Computed properties of Na2ZnFeF6 (Amm2)

This crystal was derived from NaZnF3 (Cmcm) by making a 2 + 2 superlattice of Zn and Fe (001) planes.

Method
Structure relaxed by PBEsol in the program GPAW. Also run on that structure: the hybrid HSE06 (VASP) and r2SCAN (GPAW). Relaxed separately: the machine-learned potential MACE-MPA-0.

Computing times, on virtual CPUs of a shared Intel Xeon server
Method | k-points | One run
PBEsol (GPAW) | 7×7×2 | 15 min on 8 CPUs
r2SCAN (GPAW) | 7×7×2 | 44 min on 8 CPUs
r2SCAN-L (VASP) | 7×7×2 | not given
HSE06 (VASP) | 4×4×1 | not given
MACE-MPA-0 | n/a | under 1 s on 1 CPU
PBEsol+DMFT (w2dynamics) | 12×12×2 | not given
One run is the wall time to compute the 20-atom cell from scratch, at fixed geometry with those k-points, plus any analysis of its bands, orbitals and charges, which differs between methods. DMFT's k-points and times are for primitive cells, which can have fewer atoms, and one run covers its bands and all the iterations of its loop.

The spins were started parallel, and another order may lie lower.

Structure
data_Na2ZnFeF6
_symmetry_space_group_name_H-M 'Amm2'
_symmetry_Int_Tables_number 38
_cell_length_a 14.906
_cell_length_b 3.011
_cell_length_c 10.248
_cell_angle_alpha 90
_cell_angle_beta 90
_cell_angle_gamma 90
loop_
_atom_site_label
_atom_site_fract_x
_atom_site_fract_y
_atom_site_fract_z
F1 0.5 0 0.9211
F2 0 0 0.9233
F3 0.2492 0 0.0772
F4 0.3431 0 0.3648
F5 0.1541 0 0.3717
F6 0.4054 0 0.6344
F7 0.0949 0 0.6299
Na1 0.5 0 0.2519
Na2 0 0 0.255
Na3 0.2496 0 0.7463
Fe1 0.3748 0 0.9995
Zn1 0.1243 0 0.0005

Na has 8 F at 2.29 to 2.61 Å; Zn has 6 F at 2.01 to 2.05 Å; Fe has 6 F at 2.03 to 2.10 Å.

Properties
Property | Method and value
Band gap (eV) | PBEsol gives 0.00, HSE06 gives 2.94, r2SCAN gives 0.81
Formation energy (eV/atom) | PBEsol gives −2.327
Spin moment per atom (μB) | PBEsol gives 0.40, HSE06 gives 0.40, r2SCAN gives 0.40
Volume per atom (Å³) | PBEsol gives 11.50, MACE-MPA-0 gives 12.49
Bulk modulus (GPa) | MACE-MPA-0 gives 55

It has no band gap in PBEsol. Dynamical mean-field theory (PBEsol+DMFT in w2dynamics; U = 7.2 eV and J = 0.82 eV on Fe d; a static U of 12 eV on F p) describes the paramagnet at 600 K. Such results depend on U and J. The paramagnet is an insulator, but the Monte Carlo doesn't settle the size of its gap. It has unscreened d moments of up to 3.9 μB.

Stability
At 0 K, MACE-MPA-0 finds no imaginary vibration in a supercell of 80 atoms.